Relaxed structures: HfGa3

In HfGa3, one Ga atom in 27 (site 2 of 2) was replaced by In or Sn. All runs used one cell of 36 atoms, in which the atoms and the lattice relaxed.

HfGa3 (I4/mmm), relaxed in r2SCAN:
{"group": "I4/mmm", "cell": {"a": 3.857, "c": 9.028}, "sites": [["Ga", "2b", 0, 0, 0.5], ["Ga", "4d", 0, 0.5, 0.25], ["Hf", "2a", 0, 0, 0]]}

HfGa3 (I4/mmm), relaxed in PBEsol:
{"group": "I4/mmm", "cell": {"a": 3.842, "c": 8.959}, "sites": [["Ga", "2b", 0, 0, 0.5], ["Ga", "4d", 0, 0.5, 0.25], ["Hf", "2a", 0, 0, 0]]}

HfGa3 (I4/mmm), relaxed in HSE06:
{"group": "I4/mmm", "cell": {"a": 3.876, "c": 9.056}, "sites": [["Ga", "2b", 0, 0, 0.5], ["Ga", "4d", 0, 0.5, 0.25], ["Hf", "2a", 0, 0, 0]]}

In substituting for Ga (site 2 of 2) in HfGa3 (I4/mmm), 1 in 27, relaxed in r2SCAN:
{"group": "I-4m2", "cell": {"a": 11.607, "c": 9.078}, "sites": [["Ga", "2a", 0, 0, 0], ["Ga", "2c", 0, 0.5, 0.25], ["Ga", "8g", 0.1667, 0.1667, 0.5], ["Ga", "8h", 0.166, 0.334, 0.25], ["Ga", "8h", 0.1711, 0.3289, 0.75], ["Ga", "8i", 0, 0.1656, 0.2503], ["Ga", "8i", 0, 0.168, 0.7508], ["Ga", "8i", 0, 0.3333, 0.0055], ["Hf", "2b", 0, 0, 0.5], ["Hf", "8g", 0.1665, 0.1665, 0], ["Hf", "8i", 0, 0.3312, 0.4968], ["In", "2d", 0, 0.5, 0.75]]}

In substituting for Ga (site 2 of 2) in HfGa3 (I4/mmm), 1 in 27, relaxed in PBEsol:
{"group": "I-4m2", "cell": {"a": 11.562, "c": 9.007}, "sites": [["Ga", "2a", 0, 0, 0], ["Ga", "2c", 0, 0.5, 0.25], ["Ga", "8g", 0.1667, 0.1667, 0.5], ["Ga", "8h", 0.1659, 0.3341, 0.25], ["Ga", "8h", 0.171, 0.329, 0.75], ["Ga", "8i", 0, 0.1655, 0.2502], ["Ga", "8i", 0, 0.168, 0.7507], ["Ga", "8i", 0, 0.3332, 0.0049], ["Hf", "2b", 0, 0, 0.5], ["Hf", "8g", 0.1665, 0.1665, 0], ["Hf", "8i", 0, 0.3313, 0.4968], ["In", "2d", 0, 0.5, 0.75]]}

In substituting for Ga (site 2 of 2) in HfGa3 (I4/mmm), 1 in 27, relaxed in HSE06:
{"group": "I-4m2", "cell": {"a": 11.662, "c": 9.104}, "sites": [["Ga", "2a", 0, 0, 0], ["Ga", "2c", 0, 0.5, 0.25], ["Ga", "8g", 0.1667, 0.1667, 0.5], ["Ga", "8h", 0.1659, 0.3341, 0.25], ["Ga", "8h", 0.1709, 0.3291, 0.75], ["Ga", "8i", 0, 0.1657, 0.2503], ["Ga", "8i", 0, 0.168, 0.7507], ["Ga", "8i", 0, 0.3332, 0.0049], ["Hf", "2b", 0, 0, 0.5], ["Hf", "8g", 0.1665, 0.1665, 0], ["Hf", "8i", 0, 0.3313, 0.4969], ["In", "2d", 0, 0.5, 0.75]]}

Sn substituting for Ga (site 2 of 2) in HfGa3 (I4/mmm), 1 in 27, relaxed in r2SCAN:
{"group": "I-4m2", "cell": {"a": 11.611, "c": 9.069}, "sites": [["Ga", "2b", 0, 0, 0.5], ["Ga", "2d", 0, 0.5, 0.75], ["Ga", "8g", 0.1664, 0.1664, 0], ["Ga", "8h", 0.166, 0.334, 0.75], ["Ga", "8h", 0.1719, 0.3281, 0.25], ["Ga", "8i", 0, 0.1647, 0.7513], ["Ga", "8i", 0, 0.1678, 0.2515], ["Ga", "8i", 0, 0.3318, 0.5139], ["Hf", "2a", 0, 0, 0], ["Hf", "8g", 0.1668, 0.1668, 0.5], ["Hf", "8i", 0, 0.3324, 0.9987], ["Sn", "2c", 0, 0.5, 0.25]]}

Sn substituting for Ga (site 2 of 2) in HfGa3 (I4/mmm), 1 in 27, relaxed in PBEsol:
{"group": "I-4m2", "cell": {"a": 11.567, "c": 8.998}, "sites": [["Ga", "2a", 0, 0, 0], ["Ga", "2c", 0, 0.5, 0.25], ["Ga", "8g", 0.1664, 0.1664, 0.5], ["Ga", "8h", 0.1658, 0.3342, 0.25], ["Ga", "8h", 0.1719, 0.3281, 0.75], ["Ga", "8i", 0, 0.1648, 0.2511], ["Ga", "8i", 0, 0.1678, 0.7514], ["Ga", "8i", 0, 0.3318, 0.0122], ["Hf", "2b", 0, 0, 0.5], ["Hf", "8g", 0.1668, 0.1668, 0], ["Hf", "8i", 0, 0.3324, 0.4985], ["Sn", "2d", 0, 0.5, 0.75]]}

Sn substituting for Ga (site 2 of 2) in HfGa3 (I4/mmm), 1 in 27, relaxed in HSE06:
{"group": "I-4m2", "cell": {"a": 11.664, "c": 9.095}, "sites": [["Ga", "2a", 0, 0, 0], ["Ga", "2c", 0, 0.5, 0.25], ["Ga", "8g", 0.1663, 0.1663, 0.5], ["Ga", "8h", 0.1659, 0.3341, 0.25], ["Ga", "8h", 0.1717, 0.3283, 0.75], ["Ga", "8i", 0, 0.1648, 0.2511], ["Ga", "8i", 0, 0.1677, 0.7514], ["Ga", "8i", 0, 0.3318, 0.0123], ["Hf", "2b", 0, 0, 0.5], ["Hf", "8g", 0.1669, 0.1669, 0], ["Hf", "8i", 0, 0.3326, 0.4988], ["Sn", "2d", 0, 0.5, 0.75]]}
